Relaxed structures: In2Al3P4As

In In2Al3P4As, every In atom was replaced by Ga or Sb. Each began in the structure of In2Al3P4As, and the atoms and the lattice relaxed within its symmetry.

Ga2Al3P4As (R3m), relaxed in PBEsol (VASP):
{"group": "R3m", "cell": {"a": 3.889, "c": 47.641}, "sites": [["Al", "3a", 0, 0, 0.0009], ["Al", "3a", 0, 0, 0.6015], ["Al", "3a", 0, 0, 0.7992], ["As", "3a", 0, 0, 0.2497], ["Ga", "3a", 0, 0, 0.1983], ["Ga", "3a", 0, 0, 0.4001], ["P", "3a", 0, 0, 0.0505], ["P", "3a", 0, 0, 0.4497], ["P", "3a", 0, 0, 0.6513], ["P", "3a", 0, 0, 0.8489]]}

Ga2Al3P4As (R3m), held on the lattice of In2Al3P4As, relaxed in PBEsol (VASP):
{"group": "R3m", "cell": {"a": 4.013, "c": 49.126}, "sites": [["Al", "3a", 0, 0, 0.2009], ["Al", "3a", 0, 0, 0.3985], ["Al", "3a", 0, 0, 0.9992], ["As", "3a", 0, 0, 0.7501], ["Ga", "3a", 0, 0, 0.5999], ["Ga", "3a", 0, 0, 0.8016], ["P", "3a", 0, 0, 0.1512], ["P", "3a", 0, 0, 0.3488], ["P", "3a", 0, 0, 0.5503], ["P", "3a", 0, 0, 0.9496]]}
